Relaxed structures: Pa

In pure Pa, every Pa atom was replaced by Na, In or La. Each began in the structure of Pa, and the atoms and the lattice relaxed within its symmetry.

Pa (I4/mmm), relaxed in PBEsol:
{"group": "I4/mmm", "cell": {"a": 3.863, "c": 3.139}, "sites": [["Pa", "2a", 0, 0, 0]]}

Pa (I4/mmm), relaxed in r2SCAN+SOC:
{"group": "I4/mmm", "cell": {"a": 3.93, "c": 3.196}, "sites": [["Pa", "2a", 0, 0, 0]]}

Na (I4/mmm), relaxed in PBEsol:
{"group": "I4/mmm", "cell": {"a": 4.178, "c": 4.158}, "sites": [["Na", "2a", 0, 0, 0]]}

Na (I4/mmm), relaxed in r2SCAN+SOC:
{"group": "I4/mmm", "cell": {"a": 4.244, "c": 4.184}, "sites": [["Na", "2a", 0, 0, 0]]}

In (I4/mmm), relaxed in r2SCAN+SOC (doubtful: the k-mesh, or the interpolation on it, may be too coarse):
{"group": "I4/mmm", "cell": {"a": 3.475, "c": 4.361}, "sites": [["In", "2a", 0, 0, 0]]}

La (I4/mmm), unstable to distortion according to a learned potential, relaxed in PBEsol:
{"group": "I4/mmm", "cell": {"a": 4.331, "c": 3.604}, "sites": [["La", "2a", 0, 0, 0]]}

La (I4/mmm), unstable to distortion according to a learned potential, relaxed in r2SCAN+SOC:
{"group": "I4/mmm", "cell": {"a": 4.451, "c": 3.744}, "sites": [["La", "2a", 0, 0, 0]]}
